Relaxed structures: CoPdAgIn

In CoPdAgIn at 4 GPa, every Ag atom was replaced by Cu, Zn or Au. Each began in the structure of CoPdAgIn, and the atoms and the lattice relaxed at 4 GPa within its symmetry.

CoPdCuIn (F-43m), at 4 GPa, spin-polarized, relaxed in PBEsol:
{"group": "F-43m", "cell": {"a": 6.051}, "sites": [["Co", "4b", 0, 0, 0.5], ["Cu", "4d", 0.25, 0.25, 0.75], ["In", "4a", 0, 0, 0], ["Pd", "4c", 0.25, 0.25, 0.25]]}

CoPdZnIn (F-43m), at 4 GPa, spin-polarized, relaxed in PBEsol:
{"group": "F-43m", "cell": {"a": 6.106}, "sites": [["Co", "4b", 0, 0, 0.5], ["In", "4a", 0, 0, 0], ["Pd", "4c", 0.25, 0.25, 0.25], ["Zn", "4d", 0.25, 0.25, 0.75]]}

CoPdAuIn (F-43m), at 4 GPa, spin-polarized, relaxed in PBEsol:
{"group": "F-43m", "cell": {"a": 6.244}, "sites": [["Au", "4d", 0.25, 0.25, 0.75], ["Co", "4b", 0, 0, 0.5], ["In", "4a", 0, 0, 0], ["Pd", "4c", 0.25, 0.25, 0.25]]}
